Tb3MnB7 (Cmcm)

The starting structure is Materials Project mp-1190660.

Method
VASP relaxed the atoms and the lattice in PBE, with PBE PAW potentials (B, Mn_pv, Tb_3), a 520 eV cutoff, Gaussian smearing of 0.1 eV and 8×8×3 k-points along the computed cell's own vectors. The spins are collinear and spin–orbit coupling is left out, so no moment has an orbital part. An atom's moment is the part within a sphere round it, so the atoms' moments needn't add up to the cell's. In a test, a search of spin orders like the one below ended with antiparallel spins for three in four known antiferromagnets, and with parallel ones for seven in eight ferromagnets.

Computing times, on virtual CPUs of a shared Intel Xeon server
Method | k-points | Work | Runs | Total CPU time
PBE (VASP) | 8×8×3 | 1 cell of 22 atoms, relaxed | 3 | 2.3 h
A total includes any relaxation, mostly from another method's geometry, and further runs for band edges, spin states, other properties or references, whose cells and meshes can differ.

The 4f electrons of Tb are frozen in the core, as in Tb³⁺, so no computed moment includes theirs. By Hund's rules the free ion has 9 μB, from spin and orbit together, and a crystal's field can lower that. The PBE formation energy is against the pure elements, each relaxed by the same method, and has no fitted corrections. In a test on known compounds, such values lay typically 0.05 eV per atom from measured enthalpies, and over 0.18 in one case of ten. It doesn't show whether the crystal is stable against other compounds.

Structure
The crystal is orthorhombic (Cmcm). Its 22-atom cell in fractional coordinates:
a, b, c = 3.449, 8.098, 9.335 Å; α, β, γ = 90°, 90°, 77.7°
B 0.7272 0.5455 0.5321
B 0.2728 0.4545 0.4679
B 0.7272 0.5455 0.9679
B 0.2728 0.4545 0.0321
B 0.63 0.74 0.847
B 0.37 0.26 0.153
B 0.63 0.74 0.653
B 0.37 0.26 0.347
B 0.5222 0.9556 0.9013
B 0.4778 0.0444 0.0987
B 0.5222 0.9556 0.5987
B 0.4778 0.0444 0.4013
B 0.4615 0.077 0.75
B 0.5385 0.923 0.25
Mn 0.0541 0.8919 0.75
Mn 0.9459 0.1081 0.25
Tb 0.896 0.2079 0.5605
Tb 0.104 0.7921 0.4395
Tb 0.896 0.2079 0.9395
Tb 0.104 0.7921 0.0605
Tb 0.2404 0.5193 0.75
Tb 0.7596 0.4807 0.25

Spin moments in μB, without the 4f electrons of Tb, in the same order of atoms:
PBE: 0.00 0.00 0.00 0.00 0.00 0.00 0.00 0.00 0.00 0.00 0.00 0.00 0.00 0.00 0.24 0.24 −0.02 −0.02 −0.02 −0.02 −0.03 −0.03

Results
Net spin moment of the 22-atom cell, without the 4f electrons of Tb: PBE gives 0.25 μB
Formation energy: PBE gives −0.581 eV/atom
Volume: PBE gives 11.58 Å³ per atom

In PBE the state given has parallel spins, and no gap or one of under 0.1 eV. Its spins started with sizes of 4 μB on Mn. The crystal was first relaxed from a start with parallel spins, and one other pattern of signs was then tried at that geometry. The first state is the one given. The other had no atom with a moment of 0.1 μB or more, with a net moment of 0.00 μB for this cell, and lay within 1 meV per atom of Mn of it, above or below. So small a difference leaves the true order open. The relaxation kept the symmetry of the atoms and their starting spins. Any distortions of under 0.02 Å were then averaged out.